Relaxed structures: SrIn5

In SrIn5, one In atom in 20 (6-fold site) was replaced by Ag or Cd. All runs used one cell of 24 atoms, in which the atoms and the lattice relaxed.

SrIn5 (F-43m), relaxed in r2SCAN+D3(BJ)-ATM:
{"group": "F-43m", "cell": {"a": 8.761}, "sites": [["In", "4d", 0.25, 0.25, 0.75], ["In", "16e", 0.1245, 0.1245, 0.3755], ["Sr", "4a", 0, 0, 0]]}

SrIn5 (F-43m), relaxed in HSE06:
{"group": "F-43m", "cell": {"a": 8.851}, "sites": [["In", "4d", 0.25, 0.25, 0.75], ["In", "16e", 0.1244, 0.1244, 0.3756], ["Sr", "4a", 0, 0, 0]]}

Ag substituting for In (6-fold site) in SrIn5 (F-43m), 1 in 20, relaxed in r2SCAN:
{"group": "R3m", "cell": {"a": 12.74, "c": 14.429}, "sites": [["Ag", "3a", 0, 0, 0.3785], ["In", "3a", 0, 0, 0.7396], ["In", "9b", 0.0821, 0.1642, 0.5401], ["In", "9b", 0.1625, 0.0812, 0.2154], ["In", "9b", 0.1682, 0.3364, 0.7129], ["In", "9b", 0.1839, 0.3679, 0.0753], ["In", "18c", 0.0002, 0.2521, 0.8777], ["Sr", "3a", 0, 0, 0.9987], ["Sr", "9b", 0.1687, 0.3373, 0.3286]]}

Ag substituting for In (6-fold site) in SrIn5 (F-43m), 1 in 20, relaxed in PBEsol:
{"group": "R3m", "cell": {"a": 12.483, "c": 14.513}, "sites": [["Ag", "3a", 0, 0, 0.377], ["In", "3a", 0, 0, 0.7432], ["In", "9b", 0.0821, 0.1642, 0.5372], ["In", "9b", 0.1642, 0.0821, 0.2166], ["In", "9b", 0.1675, 0.335, 0.7115], ["In", "9b", 0.1735, 0.3471, 0.0775], ["In", "18c", 0, 0.2506, 0.8766], ["Sr", "3a", 0, 0, 0.0008], ["Sr", "9b", 0.1683, 0.3366, 0.3304]]}

Ag substituting for In (6-fold site) in SrIn5 (F-43m), 1 in 20, relaxed in r2SCAN+D3(BJ)-ATM:
{"group": "R3m", "cell": {"a": 12.657, "c": 14.362}, "sites": [["Ag", "3a", 0, 0, 0.3785], ["In", "3a", 0, 0, 0.7403], ["In", "9b", 0.0821, 0.1643, 0.5401], ["In", "9b", 0.1628, 0.0814, 0.2154], ["In", "9b", 0.1681, 0.3361, 0.7128], ["In", "9b", 0.182, 0.3641, 0.0752], ["In", "18c", 0, 0.2518, 0.8776], ["Sr", "3a", 0, 0, 0.9988], ["Sr", "9b", 0.1686, 0.3372, 0.3287]]}

Ag substituting for In (6-fold site) in SrIn5 (F-43m), 1 in 20, relaxed in HSE06:
{"group": "R3m", "cell": {"a": 12.697, "c": 14.702}, "sites": [["Ag", "3a", 0, 0, 0.3777], ["In", "3a", 0, 0, 0.7442], ["In", "9b", 0.0818, 0.1636, 0.5396], ["In", "9b", 0.1639, 0.082, 0.2159], ["In", "9b", 0.1681, 0.3362, 0.712], ["In", "9b", 0.1743, 0.3485, 0.0755], ["In", "18c", 0.0825, 0.4155, 0.5431], ["Sr", "3a", 0, 0, 0.0003], ["Sr", "9b", 0.1681, 0.3362, 0.3302]]}

Cd substituting for In (6-fold site) in SrIn5 (F-43m), 1 in 20, relaxed in r2SCAN (doubtful: the k-mesh, or the interpolation on it, may be too coarse):
{"group": "R3m", "cell": {"a": 12.774, "c": 14.49}, "sites": [["Cd", "3a", 0, 0, 0.3791], ["In", "3a", 0, 0, 0.7355], ["In", "9b", 0.0005, 0.5002, 0.381], ["In", "9b", 0.0834, 0.1667, 0.5424], ["In", "9b", 0.1645, 0.0823, 0.2124], ["In", "9b", 0.1747, 0.3494, 0.0712], ["In", "18c", 0.0832, 0.4163, 0.5462], ["Sr", "3a", 0, 0, 0.998], ["Sr", "9b", 0.1679, 0.3358, 0.3297]]}

Cd substituting for In (6-fold site) in SrIn5 (F-43m), 1 in 20, relaxed in PBEsol:
{"group": "R3m", "cell": {"a": 12.358, "c": 14.966}, "sites": [["Cd", "3a", 0, 0, 0.3765], ["In", "3a", 0, 0, 0.7455], ["In", "9b", 0.0828, 0.1657, 0.5402], ["In", "9b", 0.1664, 0.0832, 0.2122], ["In", "9b", 0.1674, 0.3347, 0.7097], ["In", "9b", 0.1694, 0.3388, 0.0804], ["In", "18c", 0.0004, 0.2502, 0.8752], ["Sr", "3a", 0, 0, 0.0014], ["Sr", "9b", 0.1675, 0.3349, 0.3326]]}

Cd substituting for In (6-fold site) in SrIn5 (F-43m), 1 in 20, relaxed in r2SCAN+D3(BJ)-ATM (doubtful: the k-mesh, or the interpolation on it, may be too coarse):
{"group": "R3m", "cell": {"a": 12.696, "c": 14.412}, "sites": [["Cd", "3a", 0, 0, 0.379], ["In", "3a", 0, 0, 0.7374], ["In", "9b", 0.0833, 0.1665, 0.5426], ["In", "9b", 0.1647, 0.0824, 0.2125], ["In", "9b", 0.1667, 0.3334, 0.7138], ["In", "9b", 0.1737, 0.3473, 0.0719], ["In", "18c", 0.0833, 0.4164, 0.5457], ["Sr", "3a", 0, 0, 0.998], ["Sr", "9b", 0.1678, 0.3356, 0.3296]]}

Cd substituting for In (6-fold site) in SrIn5 (F-43m), 1 in 20, relaxed in HSE06:
{"group": "R3m", "cell": {"a": 12.73, "c": 14.773}, "sites": [["Cd", "3a", 0, 0, 0.3783], ["In", "3a", 0, 0, 0.7421], ["In", "9b", 0.0828, 0.1655, 0.5429], ["In", "9b", 0.1658, 0.0829, 0.2124], ["In", "9b", 0.1673, 0.3346, 0.7121], ["In", "9b", 0.1699, 0.3397, 0.0743], ["In", "18c", 0.0834, 0.4168, 0.5438], ["Sr", "3a", 0, 0, 0.9991], ["Sr", "9b", 0.1675, 0.335, 0.3309]]}
